Relaxed structures: InVSe4

Sheets with different numbers of (001) layers were taken from layered InVSe4, stacked as in the bulk. Indices refer to the conventional cell of the ordered crystal (Pmn21). Each sheet stands free in vacuum, and its atoms and in-plane lattice relaxed.

A sheet of InVSe4 (Pmn21), 1 layer, unstable to distortion according to a learned potential, relaxed in PBE+D3(BJ) (VASP):
6
Lattice="3.4704 0 0 0 6.5778 0 0 0 16.1308" pbc="T T F"
Se 1.735 2.322 6.365
Se 0 4.892 6.604
In 0 0.747 7.759
V 1.735 3.967 8.299
Se 1.735 5.964 9.522
Se 0 2.836 9.632

A sheet of InVSe4 (Pmn21), 2 layers, relaxed in PBE+D3(BJ) (VASP):
12
Lattice="3.4639 0 0 0 6.6802 0 0 0 21.8171" pbc="T T F"
Se 1.732 2.123 6.484
Se 0 4.921 6.454
In 0 0.577 7.851
V 1.732 4.148 8.128
Se 0 2.998 9.458
Se 1.732 6.027 9.601
Se 0 4.494 12.179
Se 1.732 1.729 12.261
In 1.732 6.054 13.591
V 0 2.582 13.918
Se 1.732 3.76 15.231
Se 0 0.668 15.325
